Relaxed structures: Zr3GaC

In Zr3GaC, every Ga atom was replaced by Cd or Pb. Each began in the structure of Zr3GaC, and the atoms and the lattice relaxed within its symmetry.

Zr3CdC (Cmcm), relaxed in r2SCAN (VASP):
{"group": "Cmcm", "cell": {"a": 3.392, "b": 12.098, "c": 9.272}, "sites": [["C", "4a", 0, 0, 0], ["Cd", "4c", 0, 0.2544, 0.25], ["Zr", "4c", 0, 0.0373, 0.75], ["Zr", "8f", 0, 0.3772, 0.5411]]}

Zr3CdC (Cmcm), relaxed in PBEsol (Quantum ESPRESSO):
{"group": "Cmcm", "cell": {"a": 3.349, "b": 11.967, "c": 9.177}, "sites": [["C", "4a", 0, 0, 0], ["Cd", "4c", 0, 0.2546, 0.25], ["Zr", "4c", 0, 0.037, 0.75], ["Zr", "8f", 0, 0.3768, 0.5413]]}

Zr3PbC (Cmcm), relaxed in PBEsol (Quantum ESPRESSO):
{"group": "Cmcm", "cell": {"a": 3.411, "b": 12.204, "c": 9.123}, "sites": [["C", "4a", 0, 0, 0], ["Pb", "4c", 0, 0.2551, 0.25], ["Zr", "4c", 0, 0.0376, 0.75], ["Zr", "8f", 0, 0.3807, 0.542]]}

Zr3PbC (Cmcm), held on the lattice of Zr3GaC, relaxed in r2SCAN (VASP):
{"group": "Cmcm", "cell": {"a": 3.421, "b": 11.532, "c": 9.037}, "sites": [["C", "4a", 0, 0, 0], ["Pb", "4c", 0, 0.252, 0.25], ["Zr", "4c", 0, 0.0383, 0.75], ["Zr", "8f", 0, 0.3752, 0.5408]]}

Zr3PbC (Cmcm), held on the lattice of Zr3GaC, relaxed in PBEsol (Quantum ESPRESSO):
{"group": "Cmcm", "cell": {"a": 3.379, "b": 11.42, "c": 8.964}, "sites": [["C", "4a", 0, 0, 0], ["Pb", "4c", 0, 0.2521, 0.25], ["Zr", "4c", 0, 0.0375, 0.75], ["Zr", "8f", 0, 0.3748, 0.5403]]}
